Computed properties of Cd3Mg4SSe6 (Cm)

Cd3Mg4SSe6 was modelled from Cd3Zn4SSe6 (Cm; itself made from ZnSe by substitution) by replacing Zn by Mg.

Structure relaxed by r2SCAN in the program VASP. Also run on that structure: the hybrid HSE06 (VASP). Relaxed separately: PBEsol (VASP).

Computing times, on virtual CPUs of a shared Intel Xeon server
Method | k-points | One run
r2SCAN (VASP) | 7×7×2 | not given
r2SCAN (GPAW) | 7×7×2 | 11 min on 8 CPUs
PBEsol (VASP) | 7×7×2 | not given
MS0 (VASP) | 7×7×2 | not given
CAM-B3LYP (VASP) | 4×4×1 | not given
HSE06 (VASP) | 4×4×1 | not given
One run is the wall time to compute the 14-atom cell from scratch, at fixed geometry with those k-points, plus any analysis of its bands, orbitals and charges, which differs between methods.

The formation energy's elemental references include the S8 molecule.

The crystal is monoclinic (Cm). Its primitive cell in POSCAR format:
Cd3Mg4SSe6
1.0
-2.1165 0.6939 -6.9876
2.1165 0.6939 -6.9876
0 -12.6642 -0.0158
S Mg Se Cd
1 4 6 3
Direct
0.1035 0.1035 0.187
0.7147 0.7147 0.8509
0.4294 0.4294 0.717
0.1431 0.1431 0.5692
0.5739 0.5739 0.2801
0.8166 0.8166 0.0299
0.5394 0.5394 0.8917
0.2509 0.2509 0.746
0.9685 0.9685 0.6147
0.6737 0.6737 0.4622
0.3975 0.3975 0.3183
0.0028 0.0028 0.0073
0.8584 0.8584 0.4321
0.2776 0.2776 0.1435

Method | Band gap (eV) | Formation energy (eV/atom) | Volume per atom (Å³) | Harmonic-mean electron mass (m_e)
r2SCAN | 2.12 | −1.174 | 26.76 | 0.188
HSE06 | 2.56 | n/a | n/a | n/a
PBEsol | 1.52 | −0.949 | 26.47 | 0.149

In r2SCAN the gap is direct; the valence edge is mainly Se p; the conduction edge is mainly Se s and Cd s. CAM-B3LYP typically makes a semiconductor's gap 2.5 eV too wide. The hybrid CAM-B3LYP in the program VASP disagrees on the band gap, giving 5.34 eV.

At 0 K, the machine-learned potential PET-MAD-S 1.6 finds no imaginary vibration in a supercell of 56 atoms.